Mo3MnSe8 (R-3m)

Mo3MnSe8 was modelled from Cr3MnSe8 (R-3m) by replacing Cr by Mo.

How was it computed?
r2SCAN+rVV10: meta-GGA DFT (VASP), gave the structure
rev-vdW-DF2: plane-wave DFT (VASP), relaxed for itself
OFR2: meta-GGA DFT (VASP), at the r2SCAN+rVV10 geometry

Computing times, on virtual CPUs of a shared Intel Xeon server
Method | k-points | One run
r2SCAN+rVV10 (VASP) | 5×5×5 | not given
rev-vdW-DF2 (VASP) | 5×5×5 | not given
OFR2 (VASP) | 5×5×5 | not given
HSE06 (VASP) | 3×3×3 | not given
PBEsol+DMFT (w2dynamics) | 6×6×6 | 18 min on 8 CPUs
One run is the wall time to compute the 12-atom cell from scratch, at fixed geometry with those k-points, plus any analysis of its bands, orbitals and charges, which differs between methods. DMFT's k-points and times are for primitive cells, which can have fewer atoms, and one run covers its bands and all the iterations of its loop.

A machine-learned potential finds that this structure, once disturbed, distorts and gains at least 115 meV per atom. r2SCAN+rVV10 tends to overstate a metal's moments. The formation energy's elemental references include antiferromagnetic fcc Mn. OFR2 is an orbital-free form of r2SCAN, made for metals, which takes the density's Laplacian in place of the kinetic energy density. The density of states is a broadened average over interpolated bands, and can be 20% or more from the value at the Fermi level itself. The spins were started parallel, and another order may lie lower.

Where are the atoms?
data_Mo3MnSe8
_symmetry_space_group_name_H-M 'R-3m'
_symmetry_Int_Tables_number 166
_cell_length_a 6.821
_cell_length_b 6.821
_cell_length_c 18.893
_cell_angle_alpha 90
_cell_angle_beta 90
_cell_angle_gamma 120
loop_
_atom_site_label
_atom_site_fract_x
_atom_site_fract_y
_atom_site_fract_z
Mo1 0 0.5 0
Mn1 0 0 0
Se1 0 0 0.2476
Se2 0.1639 0.3278 0.0847

What does the calculation predict?
Formation energy (eV/atom): r2SCAN+rVV10 gives −0.483, rev-vdW-DF2 gives −0.409
Spin moment per atom (μB): r2SCAN+rVV10 gives 0.42, rev-vdW-DF2 gives 0.13, OFR2 gives 0.16
Volume per atom (Å³): r2SCAN+rVV10 gives 21.15, rev-vdW-DF2 gives 20.32
Density of states within 0.4 eV of E_F (states/eV per atom): r2SCAN+rVV10 gives 0.56, rev-vdW-DF2 gives 0.57, OFR2 gives 0.59

It has no band gap in r2SCAN+rVV10, and the states at the Fermi level are mainly Mo d and Se p. Dynamical mean-field theory (PBEsol+DMFT in w2dynamics; U = 6 eV and J = 0.76 eV on Mn d; U = 3.2 eV and J = 0.53 eV on Mo d; a static U of 3 eV on Se p) describes the paramagnet at 600 K. Such results depend on U and J, and some true Mott insulators stay metals. The paramagnet is a metal whose carriers scatter off the localised d electrons of Mn, so no mass enhancement is given. It has unscreened d moments of up to 3.1 μB.